Relaxed structures: BaGeAs2O8

In BaGeAs2O8, every Ba atom was replaced by Ca or Sr. Each began in the structure of BaGeAs2O8, and the atoms and the lattice relaxed within its symmetry.

BaGeAs2O8 (C2/m), relaxed in vdW-DF-cx (VASP):
{"group": "C2/m", "cell": {"a": 8.054, "b": 5.387, "c": 7.764, "beta": 95.58}, "sites": [["As", "4i", 0.1252, 0.5, 0.3042], ["Ba", "2a", 0, 0, 0], ["Ge", "2c", 0, 0, 0.5], ["O", "4i", 0.1838, 0.5, 0.1014], ["O", "4i", 0.2344, 0, 0.5152], ["O", "8j", 0.0036, 0.242, 0.6835]]}

BaGeAs2O8 (C2/m), relaxed in r2SCAN+D3(BJ) (our DFT code):
{"group": "C2/m", "cell": {"a": 8.042, "b": 5.316, "c": 7.768, "beta": 95.35}, "sites": [["As", "4i", 0.1269, 0.5, 0.3057], ["Ba", "2a", 0, 0, 0], ["Ge", "2c", 0, 0, 0.5], ["O", "4i", 0.1837, 0.5, 0.1058], ["O", "4i", 0.23, 0, 0.5226], ["O", "8j", 0.0018, 0.2426, 0.3212]]}

CaGeAs2O8 (C2/m), relaxed in PBEsol (our DFT code) (doubtful: two programs disagree under PBEsol):
{"group": "C2/m", "cell": {"a": 7.896, "b": 5.38, "c": 7.036, "beta": 91.98}, "sites": [["As", "4i", 0.1367, 0.5, 0.2832], ["Ca", "2a", 0, 0, 0], ["Ge", "2c", 0, 0, 0.5], ["O", "4i", 0.2114, 0.5, 0.0665], ["O", "4i", 0.234, 0, 0.5193], ["O", "8j", 0.0094, 0.2391, 0.2978]]}

CaGeAs2O8 (C2/m), relaxed in r2SCAN+D3(BJ) (our DFT code):
{"group": "C2/m", "cell": {"a": 7.82, "b": 5.359, "c": 6.991, "beta": 92.63}, "sites": [["As", "4i", 0.1332, 0.5, 0.2817], ["Ca", "2a", 0, 0, 0], ["Ge", "2c", 0, 0, 0.5], ["O", "4i", 0.2059, 0.5, 0.0647], ["O", "4i", 0.2343, 0, 0.5216], ["O", "8j", 0.0074, 0.2396, 0.2987]]}

SrGeAs2O8 (C2/m), relaxed in vdW-DF-cx (VASP):
{"group": "C2/m", "cell": {"a": 7.954, "b": 5.399, "c": 7.408, "beta": 94.32}, "sites": [["As", "4i", 0.1281, 0.5, 0.2932], ["Ge", "2c", 0, 0, 0.5], ["O", "4i", 0.1923, 0.5, 0.0822], ["O", "4i", 0.2364, 0, 0.5153], ["O", "8j", 0.0007, 0.2402, 0.6935], ["Sr", "2a", 0, 0, 0]]}

SrGeAs2O8 (C2/m), relaxed in r2SCAN+D3(BJ) (our DFT code):
{"group": "C2/m", "cell": {"a": 7.923, "b": 5.327, "c": 7.369, "beta": 94.3}, "sites": [["As", "4i", 0.129, 0.5, 0.2937], ["Ge", "2c", 0, 0, 0.5], ["O", "4i", 0.192, 0.5, 0.085], ["O", "4i", 0.2324, 0, 0.5221], ["O", "8j", 0.0034, 0.241, 0.3101], ["Sr", "2a", 0, 0, 0]]}

SrGeAs2O8 (C2/m), held on the lattice of BaGeAs2O8, relaxed in r2SCAN (our DFT code) (doubtful: two programs disagree under PBEsol):
{"group": "C2/m", "cell": {"a": 8.107, "b": 5.324, "c": 7.813, "beta": 94.98}, "sites": [["As", "4i", 0.132, 0.5, 0.2995], ["Ge", "2c", 0, 0, 0.5], ["O", "4i", 0.1921, 0.5, 0.1013], ["O", "4i", 0.2267, 0, 0.5294], ["O", "8j", 0.0095, 0.2402, 0.3164], ["Sr", "2a", 0, 0, 0]]}

SrGeAs2O8 (C2/m), held on the lattice of BaGeAs2O8, relaxed in PBEsol (our DFT code) (doubtful: two programs disagree under PBEsol):
{"group": "C2/m", "cell": {"a": 8.095, "b": 5.336, "c": 7.77, "beta": 94.77}, "sites": [["As", "4i", 0.1328, 0.5, 0.2979], ["Ge", "2c", 0, 0, 0.5], ["O", "4i", 0.1947, 0.5, 0.0979], ["O", "4i", 0.2284, 0, 0.5262], ["O", "8j", 0.0084, 0.239, 0.3131], ["Sr", "2a", 0, 0, 0]]}

SrGeAs2O8 (C2/m), held on the lattice of BaGeAs2O8, relaxed in r2SCAN+D3(BJ) (our DFT code):
{"group": "C2/m", "cell": {"a": 8.042, "b": 5.316, "c": 7.768, "beta": 95.34}, "sites": [["As", "4i", 0.1301, 0.5, 0.2985], ["Ge", "2c", 0, 0, 0.5], ["O", "4i", 0.1906, 0.5, 0.0996], ["O", "4i", 0.2284, 0, 0.5278], ["O", "8j", 0.0068, 0.24, 0.3151], ["Sr", "2a", 0, 0, 0]]}
